Triclinic Zn4P2Sb3As3 from first principles

Zn4P2Sb3As3 was built from Zn2PN3 (Cmc21) by replacing N by Sb, then replacing 50% of the Sb by As in an ordered pattern.

Method
r2SCAN: meta-GGA DFT (VASP), gave the structure
PBEsol: plane-wave DFT (VASP), relaxed for itself
PET-OMAD-S: machine-learned potential, relaxed for itself
SG4: plane-wave DFT (VASP), at the r2SCAN geometry

Computing times, on virtual CPUs of a shared AMD EPYC server
Method | k-points | One run
r2SCAN (VASP) | 5×5×5 | not given
r2SCAN (GPAW) | 5×5×5 | 28 min on 8 CPUs
PBEsol (VASP) | 5×5×5 | not given
SG4 (VASP) | 5×5×5 | not given
HSE06 (VASP) | 6×6×6 | not given
PET-OMAD-S | n/a | under 1 s on 1 CPU
One run is the wall time to compute the 12-atom cell from scratch, at fixed geometry with those k-points, plus any analysis of its bands, orbitals and charges, which differs between methods. HSE06 (VASP) takes its exact exchange from every second k-point along each axis.

The formation energy's elemental references include orthorhombic P. SG4 is a GGA for solids, built on the semiclassical atom's expansion to fourth order. The density of states is a broadened average over interpolated bands, and can be 20% or more from the value at the Fermi level itself.

Structure
The crystal is triclinic (P1). Its primitive cell in extended XYZ format, in Å:
12
Lattice="6.1027 -3.5578 -0.0193 6.0812 3.5201 -0.0114 -0.0169 0.0077 6.7751" pbc="T T T"
Sb 6.077 -1.221 5.844
Sb 6.048 1.232 2.458
Sb 8.088 -2.336 2.527
As 4.151 2.32 5.959
As 4.054 -2.311 2.571
As 8.08 2.233 5.95
P 5.947 -1.196 3.228
P 6.094 1.238 6.614
Zn 2.171 1.058 6.703
Zn 10.112 -1.022 3.507
Zn 10.044 1.04 0.11
Zn 2.115 -1.206 3.521

Properties
Formation energy (eV/atom): r2SCAN gives −0.068, PBEsol gives 0.032, PET-OMAD-S gives 0.007
Volume per atom (Å³): r2SCAN gives 24.34, PBEsol gives 24.02, PET-OMAD-S gives 23.99
Bulk modulus (GPa): PET-OMAD-S gives 59
Density of states within 0.4 eV of E_F (states/eV per atom): r2SCAN gives 0.09, PBEsol gives 0.16, SG4 gives 0.16

It has no band gap in r2SCAN.

Stability
At 0 K, PET-OMAD-S finds no imaginary vibration in a supercell of 48 atoms. Its r2SCAN energy of mixing from Zn2PSb3 and Zn2PAs3 in the Cmc21 structure is −4 meV/atom.